Crystal record: HfZrTaNbSe8 (Pm)

HfZrTaNbSe8 was derived from HfZrTa2Se8 (P2/m; itself made from HfSe2 by substitution) by making a 2 + 2 superlattice of Ta and Nb (001) planes (on the ordered crystal's own axes).

How was it computed?
We optimised the atoms and lattice with plane-wave r2SCAN+D3(BJ) in VASP, keeping the symmetry. For comparison we relaxed it with rev-vdW-DF2 (VASP).

Computing times, on virtual CPUs of a shared Intel Xeon server
Method | k-points | One run
r2SCAN+D3(BJ) (VASP) | 9×5×1 | not given
r2SCAN+D3(BJ) (GPAW) | 9×5×1 | 17 min on 8 CPUs
rev-vdW-DF2 (VASP) | 9×5×1 | not given
One run is the wall time to compute the 24-atom cell from scratch, at fixed geometry with those k-points, plus any analysis of its bands, orbitals and charges, which differs between methods.

The density of states is a broadened average over interpolated bands, and can be 20% or more from the value at the Fermi level itself.

Where are the atoms?
The crystal is monoclinic (Pm). Its primitive cell in extended XYZ format, in Å:
24
Lattice="3.6066 0 0 0 6.2832 -0.0012 0 -0.0705 24.8327" pbc="T T T"
Se 1.803 5.238 7.814
Se 1.803 5.217 20.209
Se 1.803 1.067 10.784
Se 1.803 1.042 23.218
Se 1.803 5.168 1.627
Se 1.803 5.147 14.034
Se 1.803 1.007 4.616
Se 1.803 0.964 17.024
Se 0 2.042 7.816
Se 0 1.998 20.215
Se 0 4.115 10.798
Se 0 4.065 23.236
Se 0 2.144 1.609
Se 0 2.102 14.02
Se 0 4.204 4.613
Se 0 4.182 17.019
Zr 0 6.282 0.006
Zr 0 -0.034 12.41
Hf 1.803 3.122 6.214
Hf 1.803 3.09 18.617
Nb 0 6.265 6.217
Nb 1.803 3.107 12.406
Ta 0 -0.052 18.615
Ta 1.803 3.141 0.008

What does the calculation predict?
Formation energy (eV/atom): r2SCAN+D3(BJ) gives −1.216, rev-vdW-DF2 gives −1.061
Volume per atom (Å³): r2SCAN+D3(BJ) gives 23.45, rev-vdW-DF2 gives 23.14
Density of states within 0.4 eV of E_F (states/eV per atom): r2SCAN+D3(BJ) gives 0.41, rev-vdW-DF2 gives 0.44

It has no band gap in r2SCAN+D3(BJ).